Relaxed structures from a DFT study of Mg on Mo's site in MoS2 (P63/mmc)

They can include metastable forms and reference structures, such as a clean host or a free molecule. Learned potentials proposed many of the starting structures, and made any amorphous part.

A periodic cell (MgMo17S36, charge -2), relaxed in r2SCAN+rVV10:
54
Lattice="9.5196 0 0 4.7598 8.2442 0 0 0 12.4361" pbc="T T T"
S 1.673 0.848 1.533
S 4.754 0.917 1.546
S 7.849 0.866 1.534
S 9.508 3.78 1.537
S 7.958 6.426 1.531
S 11.096 6.413 1.539
S 3.171 3.666 1.561
S 6.366 3.662 1.563
S 4.764 6.436 1.565
Mo 3.2 1.818 3.102
Mo 6.298 1.815 3.103
Mg 9.521 1.837 3.109
Mo 4.765 4.586 3.103
Mo 11.104 4.62 3.104
Mo 7.937 4.651 3.103
Mo 6.411 7.292 3.101
Mo 9.518 7.326 3.103
Mo 12.645 7.29 3.103
S 3.171 3.665 4.645
S 6.366 3.66 4.642
S 4.765 6.436 4.64
S 1.676 0.846 4.672
S 4.754 0.915 4.66
S 7.848 0.861 4.674
S 9.508 3.78 4.673
S 7.957 6.427 4.674
S 11.098 6.412 4.667
S 3.172 1.832 7.768
S 6.347 1.83 7.768
S 9.519 1.832 7.769
S 4.759 4.581 7.77
S 7.933 4.58 7.769
S 11.104 4.58 7.768
S 6.346 7.329 7.77
S 9.52 7.33 7.769
S 12.691 7.33 7.768
Mo 1.591 0.919 9.326
Mo 4.763 0.922 9.326
Mo 7.936 0.919 9.326
Mo 3.176 3.667 9.326
Mo 6.351 3.666 9.326
Mo 9.523 3.669 9.326
Mo 4.763 6.417 9.326
Mo 7.936 6.415 9.326
Mo 11.112 6.414 9.326
S 3.172 1.83 10.885
S 6.346 1.829 10.885
S 9.519 1.831 10.882
S 4.76 4.579 10.882
S 7.932 4.579 10.882
S 11.106 4.579 10.883
S 6.346 7.329 10.884
S 9.521 7.328 10.883
S 12.691 7.33 10.885

A periodic cell (MgMo17S36, charge -2, atomic moments summing to 1.6 μB), relaxed in r2SCAN+rVV10:
54
Lattice="9.5196 0 0 4.7598 8.2442 0 0 0 12.4361" pbc="T T T"
S 1.684 0.854 1.521
S 4.779 0.906 1.527
S 7.886 0.889 1.534
S 9.516 3.779 1.522
S 7.949 6.421 1.528
S 11.1 6.44 1.529
S 3.136 3.645 1.575
S 6.346 3.669 1.562
S 4.762 6.42 1.566
Mo 3.232 1.774 3.104
Mo 6.302 1.821 3.103
Mg 9.545 1.846 3.107
Mo 4.742 4.573 3.103
Mo 7.905 4.638 3.104
Mo 11.077 4.66 3.103
Mo 6.394 7.275 3.104
Mo 9.523 7.332 3.104
Mo 12.654 7.301 3.105
S 3.135 3.646 4.632
S 6.346 3.669 4.644
S 4.762 6.42 4.643
S 1.687 0.853 4.687
S 4.781 0.905 4.681
S 7.885 0.885 4.675
S 9.515 3.779 4.686
S 7.949 6.419 4.679
S 11.101 6.437 4.678
S 3.172 1.831 7.768
S 6.347 1.83 7.768
S 9.519 1.833 7.768
S 4.758 4.58 7.769
S 7.932 4.579 7.769
S 11.104 4.58 7.768
S 6.344 7.328 7.769
S 9.519 7.33 7.77
S 12.692 7.331 7.766
Mo 1.591 0.919 9.324
Mo 4.764 0.921 9.326
Mo 7.937 0.92 9.325
Mo 3.176 3.667 9.325
Mo 6.349 3.666 9.325
Mo 9.523 3.669 9.326
Mo 4.762 6.416 9.325
Mo 7.935 6.415 9.325
Mo 11.111 6.415 9.324
S 3.171 1.83 10.884
S 6.348 1.83 10.884
S 9.52 1.831 10.882
S 4.758 4.579 10.882
S 7.932 4.578 10.881
S 11.105 4.58 10.882
S 6.345 7.329 10.882
S 9.52 7.327 10.881
S 12.691 7.33 10.883

A periodic cell (MgMo17S36), relaxed in r2SCAN+rVV10:
54
Lattice="9.5196 0 0 4.7598 8.2442 0 0 0 12.4361" pbc="T T T"
S 1.696 0.835 1.524
S 7.862 0.864 1.521
S 9.514 3.735 1.54
S 7.979 6.403 1.537
S 4.774 0.932 1.579
S 3.192 3.682 1.563
S 6.342 3.683 1.556
S 11.103 6.405 1.55
S 4.779 6.483 1.58
Mo 3.193 1.849 3.11
Mg 9.532 1.801 3.114
Mo 6.327 1.86 3.112
Mo 4.765 4.621 3.108
Mo 7.949 4.601 3.11
Mo 11.09 4.592 3.11
Mo 6.47 7.325 3.105
Mo 9.534 7.315 3.108
Mo 12.623 7.333 3.104
S 4.774 0.931 4.639
S 4.777 6.483 4.634
S 1.697 0.833 4.692
S 7.858 0.862 4.699
S 3.191 3.684 4.655
S 6.342 3.685 4.663
S 9.515 3.74 4.683
S 7.977 6.405 4.679
S 11.106 6.409 4.665
S 3.187 1.837 7.774
S 6.358 1.838 7.773
S 9.533 1.838 7.773
S 4.771 4.588 7.775
S 7.947 4.587 7.772
S 11.117 4.587 7.771
S 6.36 7.335 7.774
S 9.532 7.336 7.774
S 12.705 7.337 7.771
Mo 1.605 0.927 9.327
Mo 4.778 0.928 9.328
Mo 7.95 0.929 9.326
Mo 3.189 3.676 9.325
Mo 6.364 3.676 9.325
Mo 9.537 3.676 9.324
Mo 4.776 6.427 9.327
Mo 7.949 6.423 9.326
Mo 11.124 6.424 9.325
S 3.184 1.839 10.881
S 6.36 1.841 10.88
S 9.532 1.841 10.878
S 4.771 4.589 10.877
S 7.945 4.588 10.878
S 11.117 4.59 10.878
S 6.359 7.338 10.88
S 9.532 7.334 10.879
S 12.701 7.339 10.88

A periodic cell (MgMo17S36, atomic moments summing to 1.7 μB), relaxed in r2SCAN+rVV10:
54
Lattice="9.5196 0 0 4.7598 8.2442 0 0 0 12.4361" pbc="T T T"
S 1.673 0.853 1.527
S 7.871 0.877 1.525
S 9.51 3.779 1.53
S 7.947 6.424 1.53
S 11.103 6.426 1.543
S 4.767 0.913 1.55
S 3.156 3.656 1.565
S 6.359 3.658 1.563
S 4.76 6.424 1.561
Mo 3.2 1.792 3.105
Mo 6.316 1.807 3.107
Mg 9.524 1.837 3.109
Mo 4.757 4.577 3.104
Mo 7.939 4.644 3.106
Mo 11.084 4.631 3.104
Mo 6.399 7.298 3.103
Mo 9.523 7.331 3.104
Mo 12.654 7.309 3.103
S 3.156 3.657 4.644
S 6.359 3.659 4.648
S 4.76 6.425 4.646
S 1.673 0.852 4.682
S 4.766 0.912 4.66
S 7.869 0.877 4.686
S 9.511 3.783 4.682
S 7.947 6.424 4.679
S 11.104 6.426 4.665
S 3.174 1.831 7.771
S 6.346 1.83 7.77
S 9.52 1.831 7.77
S 4.759 4.579 7.771
S 7.933 4.58 7.77
S 11.106 4.58 7.769
S 6.346 7.328 7.772
S 9.52 7.329 7.771
S 12.693 7.328 7.77
Mo 1.59 0.919 9.325
Mo 4.763 0.92 9.325
Mo 7.936 0.919 9.324
Mo 3.176 3.667 9.324
Mo 6.35 3.667 9.324
Mo 9.523 3.668 9.323
Mo 4.763 6.416 9.325
Mo 7.935 6.415 9.324
Mo 11.11 6.415 9.323
S 3.172 1.832 10.88
S 6.347 1.832 10.879
S 9.519 1.833 10.879
S 4.759 4.58 10.878
S 7.933 4.58 10.877
S 11.105 4.581 10.878
S 6.346 7.328 10.878
S 9.52 7.328 10.878
S 12.691 7.329 10.878

A periodic cell (MgMo17S36, charge +2), relaxed in r2SCAN+rVV10:
54
Lattice="9.5196 0 0 4.7598 8.2442 0 0 0 12.4361" pbc="T T T"
S 1.705 0.838 1.518
S 7.903 0.889 1.528
S 9.512 3.81 1.53
S 7.964 6.424 1.515
S 11.117 6.432 1.547
S 4.794 0.918 1.555
S 3.144 3.643 1.576
S 6.361 3.662 1.569
S 4.773 6.41 1.555
Mo 3.211 1.77 3.107
Mo 6.335 1.815 3.127
Mg 9.549 1.85 3.102
Mo 4.758 4.574 3.109
Mo 11.074 4.646 3.113
Mo 7.911 4.672 3.116
Mo 6.409 7.261 3.1
Mo 9.536 7.34 3.11
Mo 12.677 7.319 3.09
S 3.14 3.651 4.643
S 4.766 6.418 4.649
S 1.696 0.843 4.686
S 4.781 0.918 4.67
S 7.903 0.9 4.685
S 6.359 3.673 4.661
S 9.513 3.814 4.697
S 7.955 6.439 4.703
S 11.126 6.445 4.666
S 3.188 1.837 7.779
S 6.359 1.834 7.779
S 9.533 1.838 7.777
S 4.771 4.585 7.78
S 7.946 4.586 7.777
S 11.116 4.586 7.777
S 6.357 7.332 7.779
S 9.53 7.335 7.78
S 12.707 7.336 7.778
Mo 1.604 0.927 9.327
Mo 4.778 0.928 9.329
Mo 7.952 0.928 9.326
Mo 3.189 3.675 9.326
Mo 6.365 3.675 9.323
Mo 9.537 3.677 9.326
Mo 4.777 6.425 9.329
Mo 7.948 6.422 9.326
Mo 11.124 6.425 9.325
S 3.182 1.838 10.876
S 6.361 1.84 10.875
S 9.531 1.841 10.875
S 4.77 4.587 10.872
S 7.941 4.588 10.873
S 11.119 4.59 10.873
S 6.358 7.336 10.875
S 9.531 7.333 10.873
S 12.702 7.338 10.874

A periodic cell (MgMo17S36, charge -1, atomic moments summing to 0.8 μB), relaxed in r2SCAN+rVV10:
54
Lattice="9.5196 0 0 4.7598 8.2442 0 0 0 12.4361" pbc="T T T"
S 1.686 0.843 1.526
S 7.881 0.879 1.534
S 9.508 3.77 1.535
S 7.955 6.415 1.524
S 11.097 6.425 1.539
S 4.773 0.918 1.551
S 3.149 3.655 1.566
S 6.343 3.669 1.558
S 4.759 6.438 1.568
Mo 3.209 1.797 3.104
Mo 6.317 1.831 3.105
Mg 9.538 1.83 3.108
Mo 4.748 4.585 3.105
Mo 7.917 4.634 3.105
Mo 11.075 4.635 3.105
Mo 6.42 7.281 3.104
Mo 9.521 7.326 3.104
Mo 12.639 7.313 3.104
S 3.149 3.654 4.644
S 4.76 6.438 4.642
S 1.688 0.841 4.683
S 4.773 0.916 4.658
S 7.88 0.877 4.677
S 6.343 3.669 4.652
S 9.509 3.771 4.676
S 7.955 6.415 4.685
S 11.097 6.424 4.67
S 3.173 1.832 7.769
S 6.346 1.832 7.769
S 9.52 1.832 7.768
S 4.758 4.58 7.769
S 7.932 4.58 7.769
S 11.105 4.58 7.768
S 6.345 7.328 7.771
S 9.52 7.33 7.77
S 12.692 7.329 7.768
Mo 1.59 0.919 9.325
Mo 4.763 0.921 9.325
Mo 7.936 0.92 9.324
Mo 3.175 3.667 9.324
Mo 6.349 3.667 9.324
Mo 9.523 3.668 9.324
Mo 4.762 6.416 9.325
Mo 7.935 6.415 9.324
Mo 11.11 6.415 9.324
S 3.173 1.832 10.881
S 6.347 1.832 10.88
S 9.52 1.832 10.88
S 4.758 4.58 10.879
S 7.932 4.579 10.878
S 11.106 4.58 10.88
S 6.346 7.328 10.88
S 9.521 7.328 10.879
S 12.692 7.329 10.88

A periodic cell (MgMo17S36, charge -1, atomic moments summing to 2.5 μB), relaxed in r2SCAN+rVV10:
54
Lattice="9.5196 0 0 4.7598 8.2442 0 0 0 12.4361" pbc="T T T"
S 1.67 0.859 1.518
S 4.769 0.91 1.537
S 7.872 0.881 1.522
S 9.512 3.771 1.517
S 7.947 6.424 1.536
S 11.1 6.429 1.537
S 3.156 3.658 1.566
S 6.356 3.664 1.564
S 4.763 6.422 1.564
Mo 3.213 1.797 3.104
Mo 6.305 1.809 3.104
Mg 9.528 1.839 3.107
Mo 4.753 4.576 3.104
Mo 7.934 4.634 3.104
Mo 11.094 4.633 3.104
Mo 6.391 7.301 3.104
Mo 9.523 7.332 3.104
Mo 12.652 7.304 3.104
S 3.156 3.657 4.642
S 6.356 3.664 4.643
S 4.763 6.422 4.644
S 1.671 0.857 4.691
S 4.769 0.908 4.671
S 7.871 0.879 4.688
S 9.512 3.772 4.692
S 7.948 6.423 4.671
S 11.101 6.428 4.67
S 3.173 1.831 7.77
S 6.346 1.83 7.77
S 9.519 1.832 7.77
S 4.759 4.58 7.77
S 7.933 4.579 7.77
S 11.105 4.579 7.769
S 6.345 7.328 7.771
S 9.518 7.329 7.772
S 12.693 7.33 7.769
Mo 1.591 0.919 9.325
Mo 4.764 0.921 9.326
Mo 7.937 0.92 9.325
Mo 3.177 3.667 9.325
Mo 6.35 3.667 9.324
Mo 9.523 3.669 9.325
Mo 4.763 6.416 9.325
Mo 7.935 6.415 9.325
Mo 11.111 6.416 9.324
S 3.172 1.831 10.881
S 6.347 1.831 10.881
S 9.519 1.832 10.88
S 4.759 4.579 10.879
S 7.932 4.579 10.879
S 11.105 4.58 10.879
S 6.345 7.329 10.88
S 9.519 7.327 10.878
S 12.691 7.329 10.88

A periodic cell (MgMo17S36, charge +1, atomic moments summing to 0.8 μB), relaxed in r2SCAN+rVV10:
54
Lattice="9.5196 0 0 4.7598 8.2442 0 0 0 12.4361" pbc="T T T"
S 1.682 0.854 1.526
S 7.873 0.874 1.524
S 9.515 3.77 1.534
S 7.964 6.423 1.533
S 11.108 6.416 1.546
S 4.776 0.922 1.558
S 3.182 3.664 1.567
S 6.369 3.66 1.571
S 4.775 6.439 1.562
Mo 3.204 1.812 3.109
Mo 6.321 1.814 3.122
Mg 9.528 1.833 3.111
Mo 4.775 4.593 3.108
Mo 7.956 4.644 3.114
Mo 11.101 4.619 3.109
Mo 6.424 7.312 3.101
Mo 9.533 7.334 3.108
Mo 12.654 7.316 3.093
S 3.178 3.672 4.65
S 4.769 6.443 4.643
S 1.677 0.853 4.686
S 4.766 0.92 4.664
S 7.869 0.879 4.692
S 6.368 3.669 4.657
S 9.519 3.777 4.69
S 7.959 6.43 4.683
S 11.116 6.426 4.664
S 3.188 1.837 7.777
S 6.358 1.836 7.776
S 9.533 1.838 7.775
S 4.772 4.586 7.777
S 7.947 4.587 7.774
S 11.117 4.586 7.773
S 6.359 7.333 7.776
S 9.531 7.336 7.777
S 12.707 7.336 7.774
Mo 1.604 0.927 9.327
Mo 4.777 0.928 9.329
Mo 7.95 0.927 9.326
Mo 3.189 3.675 9.326
Mo 6.364 3.675 9.325
Mo 9.536 3.676 9.325
Mo 4.776 6.426 9.328
Mo 7.949 6.423 9.327
Mo 11.124 6.423 9.325
S 3.183 1.839 10.88
S 6.361 1.841 10.879
S 9.532 1.841 10.878
S 4.772 4.588 10.876
S 7.944 4.588 10.876
S 11.119 4.59 10.876
S 6.359 7.338 10.879
S 9.532 7.333 10.877
S 12.702 7.337 10.877

A periodic cell (MgMo17S36, charge -4), relaxed in r2SCAN+rVV10:
54
Lattice="9.5196 0 0 4.7598 8.2442 0 0 0 12.4361" pbc="T T T"
S 1.649 0.872 1.523
S 4.764 0.907 1.511
S 7.87 0.88 1.513
S 6.352 3.661 1.549
S 9.515 3.751 1.516
S 7.943 6.422 1.535
S 11.101 6.426 1.517
S 3.158 3.654 1.556
S 4.763 6.419 1.559
Mo 3.228 1.796 3.096
Mo 6.284 1.813 3.091
Mg 9.519 1.83 3.092
Mo 4.756 4.576 3.094
Mo 7.928 4.629 3.09
Mo 11.102 4.641 3.092
Mo 6.386 7.295 3.099
Mo 9.523 7.331 3.096
Mo 12.649 7.281 3.098
S 3.157 3.656 4.633
S 6.356 3.662 4.63
S 4.76 6.414 4.64
S 1.653 0.871 4.67
S 4.769 0.906 4.679
S 7.877 0.879 4.671
S 9.514 3.739 4.663
S 7.944 6.416 4.656
S 11.101 6.421 4.675
S 6.348 1.826 7.748
S 4.765 4.584 7.745
S 12.692 7.335 7.744
S 3.175 1.831 7.753
S 9.522 1.834 7.751
S 7.93 4.577 7.754
S 11.106 4.579 7.753
S 6.341 7.324 7.753
S 9.521 7.329 7.751
Mo 1.591 0.915 9.31
Mo 4.765 0.917 9.314
Mo 7.938 0.919 9.312
Mo 3.184 3.67 9.312
Mo 6.345 3.656 9.311
Mo 9.521 3.668 9.315
Mo 4.754 6.416 9.313
Mo 7.933 6.415 9.313
Mo 11.111 6.417 9.311
S 3.173 1.831 10.874
S 6.351 1.826 10.882
S 9.523 1.832 10.875
S 4.767 4.582 10.88
S 7.926 4.577 10.87
S 11.108 4.582 10.87
S 6.342 7.328 10.873
S 9.523 7.328 10.875
S 12.691 7.332 10.876

A periodic cell (MgMo17S36, charge -3, atomic moments summing to 0.8 μB), relaxed in r2SCAN+rVV10:
54
Lattice="9.5196 0 0 4.7598 8.2442 0 0 0 12.4361" pbc="T T T"
S 1.662 0.861 1.53
S 4.759 0.913 1.53
S 7.861 0.875 1.53
S 9.512 3.766 1.53
S 7.954 6.426 1.536
S 11.098 6.421 1.531
S 3.166 3.662 1.565
S 6.362 3.664 1.564
S 4.765 6.431 1.569
Mo 3.216 1.809 3.103
Mo 6.289 1.814 3.102
Mg 9.524 1.838 3.107
Mo 4.762 4.583 3.103
Mo 7.934 4.646 3.102
Mo 11.104 4.633 3.103
Mo 6.403 7.294 3.104
Mo 9.52 7.329 3.103
Mo 12.644 7.286 3.105
S 3.166 3.663 4.641
S 6.363 3.663 4.638
S 4.765 6.429 4.642
S 1.667 0.859 4.678
S 4.761 0.911 4.676
S 7.862 0.871 4.678
S 9.511 3.764 4.678
S 7.954 6.425 4.671
S 11.098 6.418 4.676
S 3.173 1.831 7.766
S 6.347 1.829 7.764
S 9.519 1.833 7.766
S 4.76 4.582 7.765
S 7.933 4.579 7.766
S 11.104 4.58 7.765
S 6.344 7.328 7.767
S 9.52 7.33 7.766
S 12.691 7.332 7.763
Mo 1.591 0.918 9.324
Mo 4.764 0.921 9.326
Mo 7.936 0.919 9.325
Mo 3.177 3.667 9.325
Mo 6.35 3.664 9.325
Mo 9.523 3.669 9.327
Mo 4.761 6.417 9.326
Mo 7.935 6.415 9.326
Mo 11.112 6.415 9.325
S 3.171 1.83 10.887
S 6.348 1.828 10.888
S 9.52 1.831 10.884
S 4.761 4.579 10.886
S 7.931 4.578 10.884
S 11.106 4.58 10.885
S 6.345 7.33 10.885
S 9.521 7.328 10.885
S 12.691 7.331 10.886

A periodic cell (MgMo37S76, charge -2), relaxed in r2SCAN+rVV10:
114
Lattice="-11.1062 -8.2442 0 1.5866 -13.7404 0 -3.1732 -5.4962 12.4361" pbc="T T T"
S -9.522 -18.195 1.55
S -4.783 -15.594 1.548
S -7.93 -15.515 1.55
S -0.101 -12.88 1.55
S -9.524 -12.787 1.545
S -6.345 -12.822 1.544
S -3.215 -12.847 1.548
S -7.883 -10.103 1.546
S -4.725 -10.086 1.547
S -6.288 -7.351 1.546
S -3.147 -7.331 1.55
S -0.004 -7.265 1.547
S -1.591 -4.553 1.55
S -6.378 -18.337 1.567
S -1.631 -15.605 1.55
S -1.555 -10.088 1.567
S -11.108 -10.036 1.566
S -9.405 -7.39 1.551
S -4.774 -4.596 1.55
Mo -6.274 -20.196 3.106
Mg -9.517 -20.148 3.109
Mo -4.78 -17.421 3.106
Mo -7.941 -17.327 3.106
Mo -3.209 -14.677 3.106
Mo -0.065 -14.684 3.106
Mo -9.522 -14.604 3.106
Mo -6.345 -14.64 3.106
Mo -11.109 -11.878 3.106
Mo -7.918 -11.912 3.106
Mo -4.769 -11.915 3.106
Mo -1.647 -11.944 3.106
Mo -9.447 -9.193 3.106
Mo -6.302 -9.178 3.106
Mo -3.147 -9.165 3.106
Mo 0.002 -9.075 3.106
Mo -4.732 -6.425 3.106
Mo -1.582 -6.378 3.106
Mo -3.196 -3.676 3.106
S -6.377 -18.338 4.645
S -1.555 -10.089 4.645
S -11.108 -10.037 4.646
S -7.818 -21.131 4.661
S -3.188 -18.336 4.662
S -9.522 -18.195 4.664
S -4.783 -15.594 4.665
S -1.631 -15.605 4.662
S -11.11 -15.51 4.666
S -7.93 -15.516 4.663
S -0.102 -12.881 4.663
S -9.524 -12.787 4.667
S -6.345 -12.822 4.668
S -3.215 -12.847 4.664
S -7.883 -10.103 4.666
S -4.725 -10.086 4.665
S -6.289 -7.351 4.666
S -3.147 -7.331 4.663
S -1.591 -4.553 4.663
S -11.107 -22.901 7.767
S -9.518 -20.152 7.763
S -6.344 -20.151 7.766
S -11.106 -17.402 7.765
S -7.931 -17.403 7.765
S -4.758 -17.405 7.77
S -1.585 -17.404 7.774
S -12.693 -14.654 7.772
S -9.519 -14.655 7.769
S -6.344 -14.656 7.77
S -3.17 -14.656 7.769
S -11.107 -11.907 7.771
S -7.933 -11.908 7.77
S -4.759 -11.908 7.769
S -1.586 -11.908 7.766
S -9.519 -9.16 7.766
S -6.346 -9.158 7.768
S -3.172 -9.159 7.768
S -4.758 -6.41 7.771
Mo -9.52 -23.816 9.326
Mo -11.106 -21.069 9.322
Mo -7.932 -21.069 9.322
Mo -12.692 -18.321 9.324
Mo -9.519 -18.32 9.32
Mo -6.346 -18.32 9.325
Mo -3.173 -18.321 9.33
Mo -11.106 -15.573 9.325
Mo -7.932 -15.573 9.325
Mo -4.758 -15.573 9.325
Mo -1.585 -15.572 9.329
Mo -12.692 -12.824 9.33
Mo -9.52 -12.824 9.326
Mo -6.346 -12.824 9.326
Mo -3.172 -12.824 9.325
Mo -7.933 -10.076 9.325
Mo -4.76 -10.076 9.324
Mo -6.346 -7.328 9.326
Mo -3.173 -7.328 9.326
S -11.105 -22.897 10.884
S -7.933 -22.899 10.881
S -12.691 -20.152 10.881
S -9.518 -20.152 10.877
S -6.346 -20.151 10.882
S -11.105 -17.405 10.879
S -7.933 -17.405 10.88
S -4.76 -17.404 10.885
S -1.586 -17.403 10.888
S -12.691 -14.657 10.886
S -9.519 -14.656 10.883
S -6.344 -14.656 10.882
S -3.172 -14.655 10.885
S -11.105 -11.907 10.886
S -7.932 -11.907 10.882
S -4.759 -11.907 10.881
S -6.346 -9.16 10.881
S -3.173 -9.159 10.882
S -4.76 -6.412 10.886

A periodic cell (MgMo37S76, atomic moments summing to 1.7 μB), relaxed in r2SCAN+rVV10:
114
Lattice="-11.1062 -8.2442 0 1.5866 -13.7404 0 -3.1732 -5.4962 12.4361" pbc="T T T"
S -9.521 -18.196 1.538
S -4.779 -15.591 1.546
S -1.632 -15.599 1.548
S -7.928 -15.514 1.548
S -0.097 -12.876 1.536
S -9.528 -12.793 1.545
S -6.346 -12.821 1.547
S -3.216 -12.841 1.546
S -7.886 -10.105 1.548
S -4.731 -10.08 1.547
S -9.409 -7.387 1.541
S -6.29 -7.348 1.547
S -3.155 -7.328 1.55
S -0.009 -7.266 1.547
S -6.377 -18.339 1.569
S -1.559 -10.086 1.568
S -11.108 -10.039 1.57
S -4.774 -4.588 1.55
S -1.594 -4.556 1.55
Mg -9.522 -20.15 3.111
Mo -6.277 -20.205 3.109
Mo -4.778 -17.417 3.108
Mo -7.948 -17.321 3.107
Mo -3.206 -14.671 3.108
Mo -0.073 -14.679 3.108
Mo -9.521 -14.612 3.107
Mo -6.34 -14.643 3.107
Mo -11.112 -11.882 3.108
Mo -7.926 -11.916 3.108
Mo -4.77 -11.907 3.108
Mo -1.648 -11.949 3.108
Mo -9.441 -9.189 3.109
Mo -6.309 -9.176 3.108
Mo -3.152 -9.162 3.108
Mo 0.008 -9.072 3.107
Mo -4.736 -6.415 3.108
Mo -1.59 -6.382 3.108
Mo -3.192 -3.672 3.108
S -6.378 -18.337 4.647
S -1.558 -10.086 4.648
S -11.109 -10.04 4.647
S -7.824 -21.127 4.676
S -3.187 -18.329 4.666
S -9.52 -18.194 4.678
S -4.779 -15.59 4.67
S -1.632 -15.599 4.668
S -11.115 -15.51 4.668
S -7.928 -15.514 4.667
S -0.099 -12.876 4.682
S -9.528 -12.794 4.67
S -6.346 -12.822 4.668
S -3.217 -12.842 4.67
S -7.887 -10.106 4.669
S -4.731 -10.081 4.67
S -6.29 -7.348 4.67
S -3.154 -7.328 4.666
S -1.593 -4.556 4.665
S -11.106 -22.901 7.771
S -9.518 -20.151 7.768
S -6.344 -20.152 7.77
S -11.106 -17.403 7.77
S -7.932 -17.402 7.769
S -4.759 -17.405 7.771
S -1.585 -17.403 7.774
S -12.692 -14.655 7.773
S -9.518 -14.656 7.772
S -6.345 -14.656 7.772
S -3.17 -14.656 7.772
S -11.106 -11.907 7.773
S -7.932 -11.907 7.772
S -4.758 -11.908 7.771
S -1.587 -11.907 7.77
S -9.518 -9.16 7.77
S -6.346 -9.159 7.771
S -3.171 -9.16 7.771
S -4.758 -6.411 7.772
Mo -9.52 -23.816 9.327
Mo -11.106 -21.069 9.324
Mo -7.933 -21.069 9.325
Mo -12.692 -18.321 9.327
Mo -9.519 -18.32 9.324
Mo -6.346 -18.32 9.326
Mo -3.172 -18.321 9.329
Mo -11.106 -15.573 9.327
Mo -7.932 -15.573 9.327
Mo -4.758 -15.573 9.326
Mo -1.586 -15.572 9.329
Mo -12.692 -12.824 9.33
Mo -9.519 -12.824 9.327
Mo -6.346 -12.824 9.327
Mo -3.172 -12.825 9.327
Mo -7.933 -10.076 9.327
Mo -4.76 -10.076 9.326
Mo -6.346 -7.328 9.326
Mo -3.173 -7.328 9.326
S -11.105 -22.897 10.883
S -7.933 -22.899 10.882
S -12.691 -20.152 10.882
S -9.519 -20.151 10.879
S -6.345 -20.151 10.881
S -11.105 -17.404 10.881
S -7.932 -17.404 10.881
S -4.759 -17.403 10.883
S -1.586 -17.404 10.886
S -12.692 -14.657 10.884
S -9.519 -14.655 10.882
S -6.344 -14.656 10.882
S -3.173 -14.655 10.884
S -11.104 -11.907 10.884
S -7.932 -11.907 10.882
S -4.759 -11.907 10.882
S -6.346 -9.159 10.882
S -3.173 -9.159 10.882
S -4.759 -6.412 10.883

A periodic cell (MgMo37S76, charge -1, atomic moments summing to 0.8 μB), relaxed in r2SCAN+rVV10:
114
Lattice="-11.1062 -8.2442 0 1.5866 -13.7404 0 -3.1732 -5.4962 12.4361" pbc="T T T"
S -9.519 -18.208 1.546
S -4.786 -15.59 1.546
S -1.639 -15.604 1.544
S -7.934 -15.514 1.549
S -0.091 -12.88 1.544
S -9.532 -12.79 1.548
S -6.347 -12.822 1.548
S -7.885 -10.105 1.547
S -4.732 -10.084 1.548
S -9.403 -7.393 1.538
S -6.293 -7.349 1.546
S -6.38 -18.34 1.572
S -3.21 -12.841 1.552
S -1.57 -10.082 1.561
S -11.109 -10.032 1.574
S -3.154 -7.326 1.552
S -0.009 -7.276 1.552
S -4.779 -4.59 1.552
S -1.594 -4.556 1.55
Mg -9.513 -20.159 3.11
Mo -6.271 -20.198 3.109
Mo -4.782 -17.415 3.108
Mo -7.958 -17.321 3.109
Mo -3.209 -14.677 3.108
Mo -0.089 -14.675 3.108
Mo -9.526 -14.61 3.108
Mo -6.345 -14.641 3.108
Mo -11.116 -11.879 3.108
Mo -7.925 -11.915 3.108
Mo -4.771 -11.912 3.108
Mo -1.643 -11.926 3.108
Mo -9.438 -9.194 3.108
Mo -6.308 -9.175 3.108
Mo -3.154 -9.161 3.108
Mo -0.009 -9.093 3.108
Mo -4.737 -6.42 3.108
Mo -1.588 -6.38 3.108
Mo -3.196 -3.675 3.108
S -6.379 -18.34 4.645
S -11.109 -10.033 4.643
S -7.816 -21.134 4.68
S -3.192 -18.331 4.664
S -9.519 -18.208 4.672
S -4.786 -15.59 4.67
S -1.639 -15.605 4.671
S -11.115 -15.521 4.665
S -7.934 -15.514 4.668
S -0.093 -12.881 4.674
S -9.532 -12.791 4.669
S -6.347 -12.822 4.669
S -3.21 -12.842 4.664
S -7.885 -10.105 4.67
S -4.732 -10.084 4.669
S -1.57 -10.082 4.655
S -6.292 -7.349 4.671
S -3.154 -7.326 4.665
S -1.594 -4.556 4.666
S -11.106 -22.901 7.77
S -9.518 -20.152 7.766
S -6.344 -20.151 7.769
S -11.106 -17.403 7.768
S -7.931 -17.403 7.768
S -4.758 -17.405 7.771
S -1.585 -17.404 7.775
S -12.692 -14.654 7.773
S -9.519 -14.655 7.771
S -6.344 -14.656 7.771
S -3.17 -14.655 7.772
S -11.107 -11.907 7.772
S -7.933 -11.908 7.771
S -4.758 -11.908 7.771
S -1.586 -11.907 7.769
S -9.519 -9.16 7.769
S -6.346 -9.159 7.771
S -3.172 -9.159 7.771
S -4.758 -6.41 7.773
Mo -9.52 -23.816 9.327
Mo -11.106 -21.069 9.324
Mo -7.932 -21.069 9.324
Mo -12.692 -18.321 9.327
Mo -9.519 -18.321 9.323
Mo -6.345 -18.32 9.326
Mo -3.172 -18.321 9.33
Mo -11.106 -15.573 9.327
Mo -7.932 -15.573 9.326
Mo -4.758 -15.573 9.326
Mo -1.585 -15.572 9.33
Mo -12.692 -12.824 9.331
Mo -9.52 -12.824 9.327
Mo -6.346 -12.824 9.327
Mo -3.172 -12.825 9.327
Mo -7.934 -10.076 9.326
Mo -4.76 -10.076 9.326
Mo -6.346 -7.328 9.327
Mo -3.173 -7.328 9.327
S -11.104 -22.898 10.884
S -7.933 -22.899 10.882
S -12.691 -20.152 10.883
S -9.518 -20.151 10.879
S -6.346 -20.151 10.882
S -11.104 -17.405 10.88
S -7.932 -17.404 10.88
S -4.759 -17.403 10.884
S -1.585 -17.404 10.888
S -12.691 -14.657 10.885
S -9.519 -14.655 10.882
S -6.345 -14.656 10.882
S -3.172 -14.655 10.885
S -11.104 -11.907 10.885
S -7.932 -11.907 10.882
S -4.759 -11.907 10.882
S -6.346 -9.159 10.882
S -3.173 -9.159 10.883
S -4.759 -6.412 10.886
